Relaxed structures: Hf2Zr2CN3

In Hf2Zr2CN3, one N atom in 12 (next to 6 Zr) was replaced by B, O or S. All runs used one cell of 32 atoms, in which the atoms and the lattice relaxed.

Hf2Zr2CN3 (R3m), relaxed in r2SCAN:
{"group": "R3m", "cell": {"a": 3.245, "c": 31.802}, "sites": [["C", "3a", 0, 0, 0.9985], ["Hf", "3a", 0, 0, 0.6254], ["Hf", "3a", 0, 0, 0.8743], ["N", "3a", 0, 0, 0.2482], ["N", "3a", 0, 0, 0.502], ["N", "3a", 0, 0, 0.7513], ["Zr", "3a", 0, 0, 0.1258], ["Zr", "3a", 0, 0, 0.3744]]}

B substituting for N (next to 6 Zr) in Hf2Zr2CN3 (R3m), 1 in 12, relaxed in r2SCAN:
{"group": "R3m", "cell": {"a": 6.518, "c": 31.921}, "sites": [["B", "3a", 0, 0, 0.7511], ["C", "3a", 0, 0, 0.9972], ["C", "9b", 0.0021, 0.501, 0.9979], ["Hf", "3a", 0, 0, 0.6255], ["Hf", "3a", 0, 0, 0.8745], ["Hf", "9b", 0.0011, 0.5005, 0.8749], ["Hf", "9b", 0.1669, 0.3339, 0.9586], ["N", "3a", 0, 0, 0.2481], ["N", "3a", 0, 0, 0.5037], ["N", "9b", 0.0006, 0.5003, 0.2482], ["N", "9b", 0.1668, 0.3337, 0.0847], ["N", "9b", 0.1677, 0.3353, 0.8358], ["Zr", "3a", 0, 0, 0.1257], ["Zr", "3a", 0, 0, 0.3742], ["Zr", "9b", 0.0006, 0.5003, 0.1254], ["Zr", "9b", 0.1679, 0.3358, 0.7077]]}

B substituting for N (next to 6 Zr) in Hf2Zr2CN3 (R3m), 1 in 12, relaxed in PBEsol:
{"group": "R3m", "cell": {"a": 6.474, "c": 31.685}, "sites": [["B", "3a", 0, 0, 0.749], ["C", "3a", 0, 0, 0.5025], ["C", "9b", 0.1675, 0.3351, 0.8351], ["Hf", "3a", 0, 0, 0.6255], ["Hf", "3a", 0, 0, 0.8747], ["Hf", "9b", 0.0007, 0.5003, 0.875], ["Hf", "9b", 0.1672, 0.3344, 0.9584], ["N", "3a", 0, 0, 0.2516], ["N", "3a", 0, 0, 0.9967], ["N", "9b", 0.0002, 0.5001, 0.7488], ["N", "9b", 0.0017, 0.5009, 0.9979], ["N", "9b", 0.167, 0.3339, 0.5849], ["Zr", "3a", 0, 0, 0.1255], ["Zr", "3a", 0, 0, 0.3743], ["Zr", "9b", 0.0036, 0.5018, 0.1256], ["Zr", "9b", 0.1678, 0.3356, 0.7076]]}

O substituting for N (next to 6 Zr) in Hf2Zr2CN3 (R3m), 1 in 12, relaxed in r2SCAN:
{"group": "R3m", "cell": {"a": 6.487, "c": 31.854}, "sites": [["C", "3a", 0, 0, 0.4983], ["C", "9b", 0.167, 0.334, 0.8319], ["Hf", "3a", 0, 0, 0.1255], ["Hf", "3a", 0, 0, 0.3744], ["Hf", "9b", 0.0003, 0.5001, 0.1255], ["Hf", "9b", 0.168, 0.3359, 0.7074], ["N", "3a", 0, 0, 0.0033], ["N", "3a", 0, 0, 0.7477], ["N", "9b", 0.0024, 0.5012, 0.2508], ["N", "9b", 0.0024, 0.5012, 0.0019], ["N", "9b", 0.1671, 0.3342, 0.0816], ["O", "3a", 0, 0, 0.2526], ["Zr", "3a", 0, 0, 0.6256], ["Zr", "3a", 0, 0, 0.8745], ["Zr", "9b", 0.0151, 0.5076, 0.6268], ["Zr", "9b", 0.1702, 0.3403, 0.2069]]}

O substituting for N (next to 6 Zr) in Hf2Zr2CN3 (R3m), 1 in 12, relaxed in PBEsol:
{"group": "R3m", "cell": {"a": 6.446, "c": 31.597}, "sites": [["C", "3a", 0, 0, 0.0014], ["C", "9b", 0.0007, 0.5004, 0.0012], ["Hf", "3a", 0, 0, 0.1257], ["Hf", "3a", 0, 0, 0.3747], ["Hf", "9b", 0.002, 0.501, 0.1258], ["Hf", "9b", 0.1668, 0.3335, 0.7081], ["N", "3a", 0, 0, 0.4976], ["N", "3a", 0, 0, 0.752], ["N", "9b", 0.0006, 0.5003, 0.7515], ["N", "9b", 0.1674, 0.3348, 0.5825], ["N", "9b", 0.1676, 0.3352, 0.8318], ["O", "3a", 0, 0, 0.2476], ["Zr", "3a", 0, 0, 0.6253], ["Zr", "3a", 0, 0, 0.8744], ["Zr", "9b", 0.0065, 0.5032, 0.6262], ["Zr", "9b", 0.1728, 0.3456, 0.2067]]}

S substituting for N (next to 6 Zr) in Hf2Zr2CN3 (R3m), 1 in 12, relaxed in r2SCAN:
{"group": "R3m", "cell": {"a": 6.54, "c": 32.258}, "sites": [["C", "3a", 0, 0, 0.9959], ["C", "9b", 0.0006, 0.5003, 0.9975], ["Hf", "3a", 0, 0, 0.6253], ["Hf", "3a", 0, 0, 0.8745], ["Hf", "9b", 0.1672, 0.3345, 0.9582], ["Hf", "9b", 0.1678, 0.3355, 0.2081], ["N", "3a", 0, 0, 0.2477], ["N", "3a", 0, 0, 0.5075], ["N", "9b", 0.0033, 0.5016, 0.7506], ["N", "9b", 0.1668, 0.3335, 0.8365], ["N", "9b", 0.1678, 0.3355, 0.5815], ["S", "3a", 0, 0, 0.7525], ["Zr", "3a", 0, 0, 0.1251], ["Zr", "3a", 0, 0, 0.3742], ["Zr", "9b", 0.0322, 0.5161, 0.129], ["Zr", "9b", 0.1746, 0.3492, 0.7044]]}

S substituting for N (next to 6 Zr) in Hf2Zr2CN3 (R3m), 1 in 12, relaxed in PBEsol:
{"group": "R3m", "cell": {"a": 6.497, "c": 31.977}, "sites": [["C", "3a", 0, 0, 0.5039], ["C", "9b", 0.167, 0.334, 0.8355], ["Hf", "3a", 0, 0, 0.6255], ["Hf", "3a", 0, 0, 0.875], ["Hf", "9b", 0.0011, 0.5006, 0.8754], ["Hf", "9b", 0.002, 0.501, 0.6251], ["N", "3a", 0, 0, 0.252], ["N", "3a", 0, 0, 0.9937], ["N", "9b", 0.0009, 0.5005, 0.9974], ["N", "9b", 0.0017, 0.5009, 0.2516], ["N", "9b", 0.1677, 0.3353, 0.0826], ["S", "3a", 0, 0, 0.7479], ["Zr", "3a", 0, 0, 0.1255], ["Zr", "3a", 0, 0, 0.3747], ["Zr", "9b", 0.0156, 0.5078, 0.1286], ["Zr", "9b", 0.1807, 0.3614, 0.7044]]}
